Monoclinic Zr2WCrMo2 from first principles

This crystal was modelled from Zr2WMo3 (R-3m) by replacing 33.3% of the Mo by Cr in an ordered pattern.

r2SCAN: meta-GGA DFT (VASP), gave the structure
PBEsol: plane-wave DFT (VASP), relaxed for itself
PET-OMat-S: machine-learned potential, relaxed for itself
LDA: plane-wave DFT (Quantum ESPRESSO), at the r2SCAN geometry

Computing times, on virtual CPUs of a shared Intel Xeon server
Method | k-points | One run
r2SCAN (VASP) | 9×9×9 | not given
r2SCAN (GPAW) | 9×9×9 | 6.6 min on 8 CPUs
PBEsol (VASP) | 9×9×9 | not given
LDA (Quantum ESPRESSO) | 9×9×9 | not given
rSCAN (VASP) | 9×9×9 | not given
TM (VASP) | 9×9×9 | not given
PET-OMat-S | n/a | under 1 s on 1 CPU
One run is the wall time to compute the 6-atom cell from scratch, at fixed geometry with those k-points, plus any analysis of its bands, orbitals and charges, which differs between methods.

The properties listed below are for a state with no moment on Cr. The density of states is a broadened average over interpolated bands, and can be 20% or more from the value at the Fermi level itself.

data_Zr2WCrMo2
_symmetry_space_group_name_H-M 'C2/m'
_symmetry_Int_Tables_number 12
_cell_length_a 9.039
_cell_length_b 5.328
_cell_length_c 5.26
_cell_angle_alpha 90
_cell_angle_beta 123.91
_cell_angle_gamma 90
loop_
_atom_site_label
_atom_site_fract_x
_atom_site_fract_y
_atom_site_fract_z
Zr1 0.3744 0 0.1259
Cr1 0 0 0.5
Mo1 0.25 0.25 0.5
W1 0 0 0

Property | r2SCAN | PBEsol | PET-OMat-S | LDA
Formation energy (eV/atom) | −0.044 | −0.095 | −0.096 | n/a
Volume per atom (Å³) | 17.52 | 17.12 | 17.67 | n/a
Bulk modulus (GPa) | n/a | n/a | 187 | n/a
Density of states within 0.4 eV of E_F (states/eV per atom) | 0.60 | 0.66 | n/a | 0.68

It has no band gap in r2SCAN.

At 0 K, PET-OMat-S finds no imaginary vibration in a supercell of 48 atoms. Its r2SCAN energy of mixing from Zr2WMo3 and Zr2WCr3 in the R-3m structure is +9 meV/atom.